Relaxed structures: SrZn5

In SrZn5, one Zn atom in 30 (6-fold site) was replaced by Al, Cu or Ga. All runs used one cell of 36 atoms, in which the atoms and the lattice relaxed.

SrZn5 (P6/mmm), relaxed in HSEsol:
{"group": "P6/mmm", "cell": {"a": 5.459, "c": 4.232}, "sites": [["Sr", "1a", 0, 0, 0], ["Zn", "2c", "1/3", "2/3", 0], ["Zn", "3g", 0, 0.5, 0.5]]}

Al substituting for Zn (6-fold site) in SrZn5 (P6/mmm), 1 in 30, relaxed in r2SCAN:
{"group": "R32", "cell": {"a": 9.498, "c": 25.233}, "sites": [["Al", "3a", 0, 0, 0], ["Sr", "9d", 0, 0.6617, 0], ["Sr", "9e", 0, 0.6664, 0.5], ["Zn", "3b", 0, 0, 0.5], ["Zn", "6c", 0, 0, 0.1669], ["Zn", "6c", 0, 0, 0.3333], ["Zn", "9d", 0, 0.3297, 0], ["Zn", "9e", 0, 0.333, 0.5], ["Zn", "18f", 0, 0.1673, 0.0839], ["Zn", "18f", 0.0005, 0.1668, 0.4167], ["Zn", "18f", 0.0005, 0.1669, 0.25]]}

Al substituting for Zn (6-fold site) in SrZn5 (P6/mmm), 1 in 30, relaxed in PBEsol:
{"group": "R32", "cell": {"a": 9.409, "c": 25.129}, "sites": [["Al", "3b", 0, 0, 0.5], ["Sr", "9d", 0, 0.6663, 0], ["Sr", "9e", 0, 0.6618, 0.5], ["Zn", "3a", 0, 0, 0], ["Zn", "6c", 0, 0, 0.1667], ["Zn", "6c", 0, 0, 0.3331], ["Zn", "9d", 0, 0.3327, 0], ["Zn", "9e", 0, 0.3297, 0.5], ["Zn", "18f", 0.0002, 0.1666, "11/12"], ["Zn", "18f", 0.0003, 0.1676, 0.5841], ["Zn", "18f", 0.0004, 0.1669, 0.75]]}

Al substituting for Zn (6-fold site) in SrZn5 (P6/mmm), 1 in 30, relaxed in HSEsol:
{"group": "R32", "cell": {"a": 9.471, "c": 25.373}, "sites": [["Al", "3b", 0, 0, 0.5], ["Sr", "9d", 0, 0.6663, 0], ["Sr", "9e", 0, 0.6624, 0.5], ["Zn", "3a", 0, 0, 0], ["Zn", "6c", 0, 0, 0.1667], ["Zn", "6c", 0, 0, 0.3332], ["Zn", "9d", 0, 0.3328, 0], ["Zn", "9e", 0, 0.3304, 0.5], ["Zn", "18f", 0, 0.1673, 0.5839], ["Zn", "18f", 0.0006, 0.1668, 0.9167], ["Zn", "18f", 0.0006, 0.1669, 0.7499]]}

Al substituting for Zn (6-fold site) in SrZn5 (P6/mmm), 1 in 30, relaxed in HSE06:
{"group": "R32", "cell": {"a": 9.628, "c": 25.749}, "sites": [["Al", "3a", 0, 0, 0], ["Sr", "9d", 0, 0.6628, 0], ["Sr", "9e", 0, 0.6664, 0.5], ["Zn", "3b", 0, 0, 0.5], ["Zn", "6c", 0, 0, 0.1667], ["Zn", "6c", 0, 0, 0.3333], ["Zn", "9d", 0, 0.3309, 0], ["Zn", "9e", 0, 0.333, 0.5], ["Zn", "18f", 0.0001, 0.1671, 0.9163], ["Zn", "18f", 0.0004, 0.1668, 0.2499], ["Zn", "18f", 0.0005, 0.1668, 0.4167]]}

Cu substituting for Zn (6-fold site) in SrZn5 (P6/mmm), 1 in 30, relaxed in r2SCAN:
{"group": "R32", "cell": {"a": 9.5, "c": 25.05}, "sites": [["Cu", "3b", 0, 0, 0.5], ["Sr", "9d", 0, 0.6675, 0], ["Sr", "9e", 0, 0.6693, 0.5], ["Zn", "3a", 0, 0, 0], ["Zn", "6c", 0, 0, 0.1667], ["Zn", "6c", 0, 0, 0.3335], ["Zn", "9d", 0, 0.3353, 0], ["Zn", "9e", 0, 0.3337, 0.5], ["Zn", "18f", 0.0001, 0.1669, 0.25], ["Zn", "18f", 0.0004, 0.1671, 0.9167], ["Zn", "18f", 0.0006, 0.1649, 0.4181]]}

Cu substituting for Zn (6-fold site) in SrZn5 (P6/mmm), 1 in 30, relaxed in PBEsol:
{"group": "R32", "cell": {"a": 9.407, "c": 24.956}, "sites": [["Cu", "3a", 0, 0, 0], ["Sr", "9d", 0, 0.6694, 0], ["Sr", "9e", 0, 0.6676, 0.5], ["Zn", "3b", 0, 0, 0.5], ["Zn", "6c", 0, 0, 0.1664], ["Zn", "6c", 0, 0, 0.3333], ["Zn", "9d", 0, 0.3338, 0], ["Zn", "9e", 0, 0.3354, 0.5], ["Zn", "18f", 0.0001, 0.1669, 0.75], ["Zn", "18f", 0.0004, 0.1671, 0.4168], ["Zn", "18f", 0.0006, 0.165, 0.9181]]}

Cu substituting for Zn (6-fold site) in SrZn5 (P6/mmm), 1 in 30, relaxed in HSEsol:
{"group": "R32", "cell": {"a": 9.443, "c": 25.329}, "sites": [["Cu", "3a", 0, 0, 0], ["Sr", "9d", 0, 0.6697, 0], ["Sr", "9e", 0, 0.6676, 0.5], ["Zn", "3b", 0, 0, 0.5], ["Zn", "6c", 0, 0, 0.1664], ["Zn", "6c", 0, 0, 0.3333], ["Zn", "9d", 0, 0.3344, 0], ["Zn", "9e", 0, 0.3351, 0.5], ["Zn", "18f", 0.0002, 0.1669, 0.75], ["Zn", "18f", 0.0005, 0.1671, 0.4167], ["Zn", "18f", 0.0006, 0.1652, 0.9181]]}

Cu substituting for Zn (6-fold site) in SrZn5 (P6/mmm), 1 in 30, relaxed in HSE06:
{"group": "R32", "cell": {"a": 9.626, "c": 25.604}, "sites": [["Cu", "3b", 0, 0, 0.5], ["Sr", "9d", 0, 0.6676, 0], ["Sr", "9e", 0, 0.6696, 0.5], ["Zn", "3a", 0, 0, 0], ["Zn", "6c", 0, 0, 0.1667], ["Zn", "6c", 0, 0, 0.3336], ["Zn", "9d", 0, 0.3352, 0], ["Zn", "9e", 0, 0.3342, 0.5], ["Zn", "18f", 0.0001, 0.1669, 0.75], ["Zn", "18f", 0.0007, 0.165, 0.4182], ["Zn", "18f", 0.0007, 0.1672, 0.9168]]}

Ga substituting for Zn (6-fold site) in SrZn5 (P6/mmm), 1 in 30, relaxed in r2SCAN:
{"group": "R32", "cell": {"a": 9.497, "c": 25.24}, "sites": [["Ga", "3b", 0, 0, 0.5], ["Sr", "9d", 0, 0.6662, 0], ["Sr", "9e", 0, 0.6663, 0.5], ["Zn", "3a", 0, 0, 0], ["Zn", "6c", 0, 0, 0.1669], ["Zn", "6c", 0, 0, 0.3337], ["Zn", "9d", 0, 0.3321, 0], ["Zn", "9e", 0, 0.3363, 0.5], ["Zn", "18f", 0, 0.1682, 0.4163], ["Zn", "18f", 0.0006, 0.1666, 0.9166], ["Zn", "18f", 0.0007, 0.1667, 0.7497]]}

Ga substituting for Zn (6-fold site) in SrZn5 (P6/mmm), 1 in 30, relaxed in PBEsol:
{"group": "R32", "cell": {"a": 9.407, "c": 25.131}, "sites": [["Ga", "3b", 0, 0, 0.5], ["Sr", "9d", 0, 0.6662, 0], ["Sr", "9e", 0, 0.6662, 0.5], ["Zn", "3a", 0, 0, 0], ["Zn", "6c", 0, 0, 0.1669], ["Zn", "6c", 0, 0, 0.3337], ["Zn", "9d", 0, 0.332, 0], ["Zn", "9e", 0, 0.3358, 0.5], ["Zn", "18f", 0.0002, 0.1684, 0.5838], ["Zn", "18f", 0.0005, 0.1665, 0.9166], ["Zn", "18f", 0.0007, 0.1667, 0.7498]]}

Ga substituting for Zn (6-fold site) in SrZn5 (P6/mmm), 1 in 30, relaxed in HSEsol:
{"group": "R32", "cell": {"a": 9.471, "c": 25.371}, "sites": [["Ga", "3b", 0, 0, 0.5], ["Sr", "9d", 0, 0.6663, 0], ["Sr", "9e", 0, 0.6663, 0.5], ["Zn", "3a", 0, 0, 0], ["Zn", "6c", 0, 0, 0.1669], ["Zn", "6c", 0, 0, 0.3337], ["Zn", "9d", 0, 0.3322, 0], ["Zn", "9e", 0, 0.3361, 0.5], ["Zn", "18f", 0, 0.168, 0.5837], ["Zn", "18f", 0.0007, 0.1667, 0.9166], ["Zn", "18f", 0.0007, 0.1668, 0.7497]]}

Ga substituting for Zn (6-fold site) in SrZn5 (P6/mmm), 1 in 30, relaxed in HSE06:
{"group": "R32", "cell": {"a": 9.628, "c": 25.754}, "sites": [["Ga", "3b", 0, 0, 0.5], ["Sr", "9d", 0, 0.6664, 0], ["Sr", "9e", 0, 0.6667, 0.5], ["Zn", "3a", 0, 0, 0], ["Zn", "6c", 0, 0, 0.1669], ["Zn", "6c", 0, 0, 0.3337], ["Zn", "9d", 0, 0.3324, 0], ["Zn", "9e", 0, 0.3363, 0.5], ["Zn", "18f", 0.0002, 0.1681, 0.4164], ["Zn", "18f", 0.001, 0.1669, 0.7497], ["Zn", "18f", 0.0012, 0.1669, 0.9167]]}
